Relaxed structures: Ni2GeSi

A uniaxial stress strained Ni2GeSi along [100]. Positive strain is tensile. Indices refer to the conventional cell of the ordered crystal (Pmm2). On the tetragonal axes of the simpler crystal in which Si and Ge aren't told apart, [100] is of the type <100>. The atoms and the rest of the lattice relaxed, so that the only stress is the imposed one.

Ni2GeSi (Pmm2), relaxed in r2SCAN (VASP):
{"group": "Pmm2", "cell": {"a": 3.164, "b": 3.257, "c": 4.729}, "sites": [["Ge", "1a", 0, 0, 0.1599], ["Ni", "1a", 0, 0, 0.6596], ["Ni", "1d", 0.5, 0.5, 0.3465], ["Si", "1d", 0.5, 0.5, 0.834]]}

Ni2GeSi (Pmm2), relaxed in WC (SIESTA):
{"group": "Pmm2", "cell": {"a": 3.156, "b": 3.227, "c": 4.783}, "sites": [["Ge", "1a", 0, 0, 0.1585], ["Ni", "1a", 0, 0, 0.6587], ["Ni", "1d", 0.5, 0.5, 0.3484], ["Si", "1d", 0.5, 0.5, 0.8344]]}

Ni2GeSi (Pmm2), -1% uniaxial strain along [100], relaxed in PBE (VASP):
{"group": "Pmm2", "cell": {"a": 3.173, "b": 3.298, "c": 4.801}, "sites": [["Ge", "1a", 0, 0, 0.1597], ["Ni", "1a", 0, 0, 0.6602], ["Ni", "1d", 0.5, 0.5, 0.3467], ["Si", "1d", 0.5, 0.5, 0.8333]]}

Ni2GeSi (Pmm2), -1% uniaxial strain along [100], relaxed in r2SCAN (VASP):
{"group": "Pmm2", "cell": {"a": 3.134, "b": 3.277, "c": 4.737}, "sites": [["Ge", "1a", 0, 0, 0.1599], ["Ni", "1a", 0, 0, 0.6597], ["Ni", "1d", 0.5, 0.5, 0.3466], ["Si", "1d", 0.5, 0.5, 0.8339]]}

Ni2GeSi (Pmm2), -1% uniaxial strain along [100], relaxed in WC (SIESTA):
{"group": "Pmm2", "cell": {"a": 3.12, "b": 3.269, "c": 4.784}, "sites": [["Ge", "1a", 0, 0, 0.1585], ["Ni", "1a", 0, 0, 0.6588], ["Ni", "1d", 0.5, 0.5, 0.3483], ["Si", "1d", 0.5, 0.5, 0.8344]]}

Ni2GeSi (Pmm2), +1% uniaxial strain along [100], relaxed in PBE (VASP):
{"group": "Pmm2", "cell": {"a": 3.231, "b": 3.237, "c": 4.805}, "sites": [["Ge", "1a", 0, 0, 0.8402], ["Ni", "1a", 0, 0, 0.3397], ["Ni", "1d", 0.5, 0.5, 0.6534], ["Si", "1d", 0.5, 0.5, 0.1668]]}

Ni2GeSi (Pmm2), +2% uniaxial strain along [100], relaxed in PBE (VASP):
{"group": "Pmm2", "cell": {"a": 3.202, "b": 3.269, "c": 4.801}, "sites": [["Ge", "1a", 0, 0, 0.8402], ["Ni", "1a", 0, 0, 0.3398], ["Ni", "1d", 0.5, 0.5, 0.6533], ["Si", "1d", 0.5, 0.5, 0.1667]]}

Ni2GeSi (Pmm2), +2% uniaxial strain along [100], relaxed in r2SCAN (VASP):
{"group": "Pmm2", "cell": {"a": 3.188, "b": 3.228, "c": 4.733}, "sites": [["Ge", "1a", 0, 0, 0.8402], ["Ni", "1a", 0, 0, 0.3403], ["Ni", "1d", 0.5, 0.5, 0.6535], ["Si", "1d", 0.5, 0.5, 0.166]]}

Ni2GeSi (Pmm2), +2% uniaxial strain along [100], relaxed in WC (SIESTA):
{"group": "Pmm2", "cell": {"a": 3.168, "b": 3.215, "c": 4.785}, "sites": [["Ge", "1a", 0, 0, 0.8415], ["Ni", "1a", 0, 0, 0.3412], ["Ni", "1d", 0.5, 0.5, 0.6516], ["Si", "1d", 0.5, 0.5, 0.1656]]}

Ni2GeSi (Pmm2), +2% uniaxial strain along [100], other dimensions held, relaxed in PBE (VASP):
{"group": "Pmm2", "cell": {"a": 3.266, "b": 3.269, "c": 4.802}, "sites": [["Ge", "1a", 0, 0, 0.8397], ["Ni", "1a", 0, 0, 0.3393], ["Ni", "1d", 0.5, 0.5, 0.6541], ["Si", "1d", 0.5, 0.5, 0.1669]]}

Ni2GeSi (Pmm2), +2% uniaxial strain along [100], other dimensions held, relaxed in WC (SIESTA):
{"group": "Pmm2", "cell": {"a": 3.215, "b": 3.232, "c": 4.782}, "sites": [["Ge", "1a", 0, 0, 0.159], ["Ni", "1a", 0, 0, 0.6595], ["Ni", "1d", 0.5, 0.5, 0.3474], ["Si", "1d", 0.5, 0.5, 0.8341]]}
